Trigonal In4Al3GaP8 from first principles

In4Al3GaP8 was derived from InGaP2 (P3m1; itself made from InP by substitution) by replacing 75% of the Ga by Al in an ordered pattern.

Method
VASP relaxed the cell in PBEsol, with PBE PAW potentials (Al, P, Ga_d, In_d), a 450 eV cutoff, Gaussian smearing of 0.02 eV. That geometry also served for the hybrid HSE06@PBE (GPAW) and RPBE (GPAW). A copy was also relaxed with the machine-learned potential MACE-MPA-0.

Computing times, on virtual CPUs of a shared server
Method | k-points | One run
PBEsol (VASP) | 4×4×4 | not given
RPBE (GPAW) | 4×4×4 | 2.8 min on 2 CPUs
HSE06@PBE (GPAW) | 2×2×3 | 83 s on 4 CPUs
MACE-MPA-0 | n/a | under 1 s on 1 CPU
One run is the wall time to compute the 16-atom cell from scratch, at fixed geometry with those k-points, plus any analysis of its bands, orbitals and charges, which differs between methods.

The formation energy's elemental references include orthorhombic P.

Properties
Band gap (eV): PBEsol gives 1.26, HSE06@PBE gives 2.07, RPBE gives 1.47
Formation energy (eV/atom): PBEsol gives −0.345, MACE-MPA-0 gives −0.378
Volume per atom (Å³): PBEsol gives 22.72, MACE-MPA-0 gives 23.58
Bulk modulus (GPa): MACE-MPA-0 gives 78
Harmonic-mean electron mass (m_e): PBEsol gives 0.182, RPBE gives 0.203
Harmonic-mean hole mass (m_e): PBEsol gives 0.29, RPBE gives 0.32

In PBEsol the gap is direct; the valence edge is mainly P p. The tight-binding model GFN1-xTB has no result, as it failed a test of convergence.

Stability
At 0 K, MACE-MPA-0 finds no imaginary vibration in a supercell of 32 atoms.

Structure
Trigonal, P3m1 (No. 156), with a = 8.002 Å, c = 6.555 Å
P 1b (1/3, 2/3, 0.867), 3d (0.1759, 0.3517, 0.362), 3d (0.3158, 0.1579, 0.888), 1c (2/3, 1/3, 0.383)
Ga 1b (1/3, 2/3, 0.501)
Al 3d (0.1692, 0.3383, 0.999)
In 3d (0.3262, 0.1631, 0.501), 1c (2/3, 1/3, 0.998)

Al has 4 P at 2.38 to 2.43 Å; In has 4 P at 2.48 to 2.54 Å; Ga has 4 P at 2.36 to 2.40 Å.